Crystal record: Ti4Se6TeS (P1)

This crystal was modelled from Mo2Se3Te (Pm) by rearranging the Se and Te atoms into a pattern of space group P-1, then replacing 50% of the Te by S in an ordered pattern, then replacing Mo by Ti.

Method
Our DFT code relaxed the cell in r2SCAN+D3(BJ), with our DFT code's soft PAW datasets, plane waves to 500 eV, Gaussian smearing of 0.1 eV. A copy was also relaxed with the hybrid HSE06+D3(BJ) (our DFT code) and rVV10 (our DFT code).

Computing times, on virtual CPUs of a shared AMD EPYC server
Method | k-points | One run
r2SCAN+D3(BJ) (our DFT code) | 6×6×5 | 2.4 min on 2 CPUs
rVV10 (our DFT code) | 6×6×5 | 1.7 min on 2 CPUs
mBEEF (VASP) | 6×6×5 | not given
r2SCAN+D3(BJ)-ATM (our DFT code) | 6×6×5 | 2.3 min on 4 CPUs
HSE06+D3(BJ) (our DFT code) | 6×6×5 | 2.3 min on 8 CPUs
One run is the wall time to compute the 12-atom cell from scratch, at fixed geometry with those k-points, plus any analysis of its bands, orbitals and charges, which differs between methods.

The formation energy's elemental references include the S8 molecule. HSE06+D3(BJ) (our DFT code): In tests on layered crystals, this functional made a layer's own lattice about 1% too small, and put the layers about 3% too close. HSE06+D3(BJ) tends to make a metal's bands too wide and its moments too large, so a GGA is often nearer to measurement. The density of states is a broadened average over interpolated bands, and can be 20% or more from the value at the Fermi level itself.

Structure
The crystal is triclinic (P1). Its primitive cell in POSCAR format:
Ti4Se6TeS
1.0
-0.0008 -7.0804 0.0355
6.1339 -3.5395 0.0883
-0.0178 3.5053 6.1308
Se S Ti Te
6 1 4 1
Direct
0.0041 0.7332 0.7342
0.4996 0.7353 0.7302
0.4106 0.8977 0.227
0.9154 0.8955 0.2295
0.0046 0.2342 0.7357
0.917 0.3963 0.2291
0.5149 0.2353 0.7655
0.9564 0.066 0.9795
0.4625 0.0626 0.975
0.9452 0.5686 0.9758
0.4564 0.565 0.9762
0.4357 0.3954 0.2727

Properties
Method | Formation energy (eV/atom) | Volume per atom (Å³) | Density of states within 0.4 eV of E_F (states/eV per atom)
r2SCAN+D3(BJ) | −1.278 | 22.25 | 0.29
HSE06+D3(BJ) | −1.263 | 20.59 | 0.15
rVV10 | −1.074 | 22.96 | 0.39

It has no band gap in r2SCAN+D3(BJ), and the states at the Fermi level are mainly Ti d. It has none in HSE06+D3(BJ) either. The tight-binding model GFN1-xTB has no result, as it relaxes the parent to another structure.